Relaxed structures: RbGdTe4

In RbGdTe4, one Te atom in 16 was replaced by S or Bi. All runs used one cell of 24 atoms, in which the atoms and the lattice relaxed.

S substituting for Te in RbGdTe4 (P4/nbm), 1 in 16, spin-polarized, relaxed in PBEsol:
24
Lattice="6.7097 6.7097 0 6.6942 -6.6942 0 0.0078 6.7019 -9.0667" pbc="T T T"
Rb 3.47 10.089 -9.001
Rb 6.685 13.304 -9.001
Te 4.267 1.071 -6.414
Te 7.767 2.297 -6.378
Te 5.782 4.282 -6.389
Te 2.423 5.635 -6.424
Te 8.993 5.797 -6.414
Te 4.43 7.641 -6.424
Te 7.438 9.336 -6.329
S 12.379 4.396 -6.114
Gd 6.66 -0.104 -4.637
Gd 10.168 3.404 -4.637
Gd 3.348 3.359 -4.502
Gd 6.706 6.716 -4.502
Te 9.076 0.989 -2.787
Te 4.318 -0.963 -2.671
Te 2.33 1.025 -2.655
Te 5.756 2.315 -2.741
Te 7.75 4.308 -2.741
Te 4.37 5.695 -2.678
Te 7.681 -2.335 -2.647
Te 12.399 2.384 -2.647
Rb 6.721 0.027 -0.034
Rb 10.038 3.343 -0.034

S substituting for Te in RbGdTe4 (P4/nbm), 1 in 16, spin-polarized, relaxed in r2SCAN:
24
Lattice="6.857 6.857 0 6.8432 -6.8432 -0.0042 0.0098 6.8472 -9.1168" pbc="T T T"
Rb 3.55 10.311 -9.057
Rb 6.832 13.592 -9.057
Te 2.489 5.798 -6.457
Te 4.488 7.796 -6.457
Te 4.352 1.05 -6.449
Te 7.9 2.385 -6.422
Te 5.92 4.365 -6.431
Te 9.236 5.933 -6.449
Te 7.59 9.553 -6.376
S 12.689 4.454 -6.122
Gd 6.818 -0.098 -4.647
Gd 10.384 3.468 -4.647
Gd 3.426 3.431 -4.538
Gd 6.854 6.859 -4.538
Te 9.3 0.986 -2.793
Te 5.898 2.403 -2.754
Te 7.883 4.387 -2.754
Te 7.836 -2.424 -2.668
Te 4.397 -0.969 -2.7
Te 2.417 1.011 -2.688
Te 12.71 2.45 -2.668
Te 4.437 5.849 -2.708
Rb 6.864 0.022 -0.035
Rb 10.264 3.421 -0.035

S substituting for Te in RbGdTe4 (P4/nbm), 1 in 16, spin-polarized, relaxed in HSE06:
24
Lattice="6.837 6.837 0 6.8237 -6.8237 0.0006 0.0062 6.8308 -9.1516" pbc="T T T"
Rb 3.511 10.274 -9.104
Rb 6.818 13.581 -9.104
Te 4.337 1.04 -6.455
Te 2.487 5.796 -6.468
Te 9.215 5.918 -6.455
Te 4.46 7.768 -6.468
Te 7.867 2.388 -6.417
Te 5.903 4.353 -6.427
Te 7.572 9.521 -6.364
S 12.664 4.428 -6.118
Gd 6.796 -0.097 -4.658
Gd 10.352 3.459 -4.658
Gd 3.415 3.422 -4.554
Gd 6.833 6.84 -4.554
Te 9.276 0.98 -2.823
Te 5.886 2.401 -2.78
Te 7.854 4.37 -2.78
Te 7.806 -2.42 -2.692
Te 4.377 -0.959 -2.724
Te 2.414 1.005 -2.72
Te 12.675 2.45 -2.692
Te 4.416 5.839 -2.733
Rb 6.845 0.02 -0.033
Rb 10.236 3.411 -0.033

S substituting for Te in RbGdTe4 (P4/nbm), 1 in 16, spin-polarized, relaxed in HISS:
24
Lattice="6.8394 6.8394 0 6.8264 -6.8264 0.0001 0.0065 6.8329 -9.1126" pbc="T T T"
Rb 3.512 10.278 -9.068
Rb 6.82 13.586 -9.068
Te 4.338 1.024 -6.431
Te 7.854 2.405 -6.395
Te 5.907 4.353 -6.405
Te 2.491 5.813 -6.443
Te 9.236 5.921 -6.431
Te 4.446 7.768 -6.443
Te 7.575 9.524 -6.34
S 12.684 4.414 -6.086
Gd 6.801 -0.095 -4.634
Gd 10.354 3.458 -4.634
Gd 3.416 3.424 -4.54
Gd 6.835 6.843 -4.54
Te 9.287 0.972 -2.804
Te 5.894 2.414 -2.765
Te 7.845 4.365 -2.765
Te 7.802 -2.432 -2.676
Te 4.373 -0.953 -2.711
Te 2.426 0.994 -2.709
Te 12.691 2.457 -2.676
Te 4.409 5.85 -2.724
Rb 6.846 0.02 -0.031
Rb 10.239 3.413 -0.031

Bi substituting for Te in RbGdTe4 (P4/nbm), 1 in 16, spin-polarized, relaxed in PBEsol:
24
Lattice="6.6939 6.6939 0 6.7174 -6.7174 0.0308 -0.0328 6.7268 -9.2777" pbc="T T T"
Rb 3.299 3.375 -9.224
Rb 6.665 6.742 -9.224
Bi 12.436 4.299 -6.651
Te 7.786 8.949 -6.551
Te 4.457 0.882 -6.499
Te 7.653 2.388 -6.453
Te 5.645 4.396 -6.516
Te 9.159 5.584 -6.499
Te 2.15 5.736 -6.513
Te 4.305 7.891 -6.513
Gd 3.316 3.352 -4.683
Gd 6.689 6.725 -4.683
Gd 6.693 -0.005 -4.508
Gd 10.046 3.348 -4.508
Te 2.371 0.976 -2.775
Te 5.648 2.404 -2.752
Te 7.637 4.393 -2.752
Te 4.301 5.74 -2.777
Te 7.731 -2.396 -2.707
Te 4.359 -1.012 -2.689
Te 9.03 1.011 -2.691
Te 12.437 2.31 -2.707
Rb 0.028 0.056 -0.059
Rb 3.291 3.319 -0.059

Bi substituting for Te in RbGdTe4 (P4/nbm), 1 in 16, spin-polarized, relaxed in r2SCAN:
24
Lattice="6.8463 6.8463 0 6.889 -6.889 0.025 -0.0389 6.8853 -9.3023" pbc="T T T"
Rb 3.375 3.441 -9.251
Rb 6.828 6.895 -9.251
Bi 12.748 4.368 -6.683
Te 4.533 0.867 -6.519
Te 7.802 2.468 -6.481
Te 5.811 4.459 -6.523
Te 9.403 5.736 -6.519
Te 2.255 5.906 -6.521
Te 4.364 8.015 -6.521
Te 7.928 9.187 -6.543
Gd 3.396 3.422 -4.68
Gd 6.848 6.873 -4.68
Gd 6.856 -0.009 -4.528
Gd 10.279 3.414 -4.528
Te 2.453 0.97 -2.784
Te 5.822 2.468 -2.763
Te 7.801 4.447 -2.763
Te 4.379 5.891 -2.795
Te 7.883 -2.482 -2.735
Te 4.432 -1.009 -2.706
Te 9.287 0.983 -2.711
Te 12.752 2.387 -2.735
Rb 0.025 0.06 -0.067
Rb 3.363 3.398 -0.067
